Computed properties of Cd2Mg4S3Se3 (P3m1)

Cd2Mg4S3Se3 was derived from Cd2Zn4S3Se3 (P3m1; itself made from ZnS by substitution) by replacing Zn by Mg.

Method
We optimised the atoms and lattice with plane-wave r2SCAN in our DFT code, keeping the symmetry. We then ran the hybrid HSE06 (VASP) on the result. For comparison we relaxed it with PBEsol (our DFT code).

Computing times, on virtual CPUs of a shared AMD EPYC server
Method | k-points | One run
r2SCAN (our DFT code) | 9×9×2 | 1.7 min on 1 CPU
PBEsol (our DFT code) | 9×9×2 | 69 s on 1 CPU
HSE06 (VASP) | 5×5×1 | not given
DD-PBE0 (VASP) | 5×5×1 | not given
One run is the wall time to compute the 12-atom cell from scratch, at fixed geometry with those k-points, plus any analysis of its bands, orbitals and charges, which differs between methods. One run of DD-PBE0 (VASP) leaves out the run for its permittivity.

The formation energy's elemental references include the S8 molecule.

Structure
Trigonal, P3m1 (No. 156), with a = 4.150 Å, c = 20.350 Å
S 1b (1/3, 2/3, 0.9611), 1b (1/3, 2/3, 0.2986), 1a (0, 0, 0.6239)
Mg 1c (2/3, 1/3, 0.3330), 1c (2/3, 1/3, 0.6581), 1a (0, 0, 0.5036), 1a (0, 0, 0.9954)
Se 1c (2/3, 1/3, 0.4599), 1c (2/3, 1/3, 0.7848), 1a (0, 0, 0.1222)
Cd 1b (1/3, 2/3, 0.8360), 1b (1/3, 2/3, 0.1734)

Cd has 1 S at 2.55 and 3 Se at 2.61 Å.

Properties
Property | r2SCAN | HSE06 | PBEsol
Band gap (eV) | 2.08 | 2.49 | 1.47
Formation energy (eV/atom) | −1.302 | n/a | −1.078
Volume per atom (Å³) | 25.29 | n/a | 24.97
Bulk modulus (GPa) | n/a | n/a | 53
Harmonic-mean electron mass (m_e) | 0.210 | n/a | 0.169
Harmonic-mean hole mass (m_e) | 0.50 | n/a | 0.42

In r2SCAN the gap is direct; the valence edge is mainly Se p; the conduction edge is mainly Cd s and Mg s.

Stability
At 0 K, r2SCAN finds no imaginary vibration at the zone centre.